K2GaInO4 (P2/m)

This crystal was derived from K2TlInO4 (P2/m) by replacing Tl by Ga.

How was it computed?
We optimised the atoms and lattice with plane-wave r2SCAN in our DFT code, keeping the symmetry. We then ran G0W0@HSE06 (VASP) on the result. For comparison we relaxed it with PBEsol (our DFT code).

Computing times, on virtual CPUs of a shared AMD EPYC server
Method | k-points | One run
r2SCAN (our DFT code) | 5×8×4 | 37 s on 1 CPU
PBEsol (our DFT code) | 5×8×4 | 20 s on 1 CPU
r2SCAN+D3(BJ)-ATM (our DFT code) | 5×8×4 | 16 s on 1 CPU
TASK (VASP) | 5×8×4 | not given
HSE06 (our DFT code) | 3×4×3 | 35 s on 1 CPU
DD-RSH-CAM+SOC (our DFT code) | 3×4×3 | 3.2 min on 2 CPUs
G0W0@HSE06 (VASP) | 3×5×2 | not given
evGW0@r2SCAN (VASP) | 2×4×2 | not given
G0W0+BSE (VASP) | 5×8×4 | not given
One run is the wall time to compute the 8-atom cell from scratch, at fixed geometry with those k-points, plus any analysis of its bands, orbitals and charges, which differs between methods. One run of DD-RSH-CAM+SOC (our DFT code) leaves out the run for its permittivity. The time of a method with +BSE in its name includes its semilocal bands and screening, but not the run whose gap it borrows.

The G0W0@HSE06 k-mesh misses a band edge, which was reached by a step of 0.11 eV along the r2SCAN bands.

Where are the atoms?
data_K2GaInO4
_symmetry_space_group_name_H-M 'P2/m'
_symmetry_Int_Tables_number 10
_cell_length_a 5.506
_cell_length_b 3.189
_cell_length_c 6.327
_cell_angle_alpha 90
_cell_angle_beta 106.73
_cell_angle_gamma 90
loop_
_atom_site_label
_atom_site_fract_x
_atom_site_fract_y
_atom_site_fract_z
O1 0.2112 0 0.677
O2 0.2531 0.5 0.3203
K1 0 0 0
K2 0.5 0.5 0
In1 0.5 0 0.5
Ga1 0 0.5 0.5

K has 6 O at 2.63 to 2.75 Å; In has 6 O at 2.19 Å; Ga has 6 O at 2.04 to 2.10 Å.

What does the calculation predict?
Band gap (eV): r2SCAN gives 3.06, G0W0@HSE06 gives 4.75, PBEsol gives 2.41
Formation energy (eV/atom): r2SCAN gives −1.827, PBEsol gives −1.681
Volume per atom (Å³): r2SCAN gives 13.30, PBEsol gives 13.25
Mean static permittivity: r2SCAN gives 12.4, PBEsol gives 13.2
Bulk modulus (GPa): PBEsol gives 106
Harmonic-mean electron mass (m_e): r2SCAN gives 0.327, PBEsol gives 0.305

In r2SCAN the gap is indirect; the valence edge is mainly O p. The self-consistent evGW0@r2SCAN in the program VASP gives a band gap of 4.53 eV. Excitons were added by the Bethe-Salpeter equation (G0W0+BSE, in VASP), on r2SCAN bands moved rigidly to the gap of G0W0@HSE06. The equation's k-mesh and limited bands can put its refractive index 5% off, or 10% near the absorption edge. Too narrow a borrowed gap puts the excitons too low by as much, and an index too high. In G0W0+BSE, the mean refractive index at 589 nm is 1.93.

What is known of its stability?
At 0 K, r2SCAN finds no imaginary vibration at the zone centre.